LaRh2CoGa4 (R-3m)

The starting structure is a calculated one from the Alexandria database (agm004801892).

How was it computed?
Our DFT code relaxed the cell in r2SCAN, with our DFT code's soft PAW datasets, plane waves to 500 eV, Gaussian smearing of 0.1 eV. That geometry also served for the hybrid HSE06 (our DFT code). A copy was also relaxed with PBEsol (our DFT code) and the machine-learned potential SevenNet-0.

Computing times, on virtual CPUs of a shared AMD EPYC server
Method | k-points | One run
r2SCAN (our DFT code) | 10×10×10 | 1.7 min on 1 CPU
r2SCAN (VASP) | 10×10×10 | not given
PBEsol (our DFT code) | 10×10×10 | 75 s on 1 CPU
r2SCAN (our DFT code, second run) | 10×10×10 | 74 s on 1 CPU
HSE06 (our DFT code) | 10×10×10 | 2.1 min on 16 CPUs
HISS (our DFT code) | 10×10×10 | 1.8 min on 16 CPUs
SevenNet-0 | n/a | under 1 s on 1 CPU
One run is the wall time to compute the 8-atom cell from scratch, at fixed geometry with those k-points, plus any analysis of its bands, orbitals and charges, which differs between methods.

The properties listed below are for a state with no moment on Co. HSE06 tends to make a metal's bands too wide and its moments too large, so a GGA is often nearer to measurement. The density of states is a broadened average over interpolated bands, and can be 20% or more from the value at the Fermi level itself.

Where are the atoms?
The crystal is trigonal, R-3m (No. 166, hexagonal axes), with a = 4.174 Å, c = 26.725 Å. Its sites are Co 3b (0, 0, 1/2); Ga 6c (0, 0, 0.1343), 6c (0, 0, 0.4079); Rh 6c (0, 0, 0.2290); La 3a (0, 0, 0).

What is known of its stability?
At 0 K, PBEsol finds no imaginary vibration at the zone centre.

What does the calculation predict?
Property | r2SCAN | HSE06 | PBEsol | SevenNet-0
Formation energy (eV/atom) | −0.620 | n/a | −0.617 | −0.631
Volume per atom (Å³) | 16.80 | n/a | 16.45 | 17.03
Bulk modulus (GPa) | n/a | n/a | 124 | 109
Density of states at E_F (states/eV per atom) | 0.39 | 0.29 | 0.42 | n/a
Shear modulus (GPa) | n/a | n/a | 58 | 29
Debye temperature from elasticity (K) | n/a | n/a | 339 | 242
Highest phonon at Γ (cm⁻¹) | n/a | n/a | 232 | 209

It has no band gap in r2SCAN. It has none in HSE06 or HISS either.